Relaxed structures: PtSeTe

In PtSeTe, one Te atom in 9 was replaced by P or Bi. All runs used one cell of 27 atoms, in which the atoms and the lattice relaxed.

P substituting for Te in PtSeTe (P3m1), 1 in 9, relaxed in PBEsol (VASP):
{"group": "R3m", "cell": {"a": 11.657, "c": 14.848}, "sites": [["P", "3a", 0, 0, 0.8456], ["Pt", "9b", 0.107, 0.214, 0.7748], ["Pt", "9b", 0.1103, 0.5552, 0.1085], ["Pt", "9b", 0.111, 0.5555, 0.777], ["Se", "9b", 0.2202, 0.1101, 0.0258], ["Se", "9b", 0.2214, 0.1107, 0.6901], ["Se", "9b", 0.2219, 0.4438, 0.0253], ["Te", "3a", 0, 0, 0.2032], ["Te", "3a", 0, 0, 0.535], ["Te", "18c", 0.0003, 0.3297, 0.8687]]}

Bi substituting for Te in PtSeTe (P3m1), 1 in 9, relaxed in PBEsol (VASP):
{"group": "R3m", "cell": {"a": 11.756, "c": 14.894}, "sites": [["Bi", "3a", 0, 0, 0.2092], ["Pt", "9b", 0.1084, 0.5542, 0.7739], ["Pt", "9b", 0.1106, 0.5553, 0.4417], ["Pt", "9b", 0.1109, 0.2218, 0.4405], ["Se", "9b", 0.216, 0.108, 0.3548], ["Se", "9b", 0.2186, 0.1093, 0.028], ["Se", "9b", 0.2215, 0.1107, 0.6919], ["Te", "3a", 0, 0, 0.5334], ["Te", "3a", 0, 0, 0.8672], ["Te", "18c", 0.0012, 0.3336, 0.1996]]}
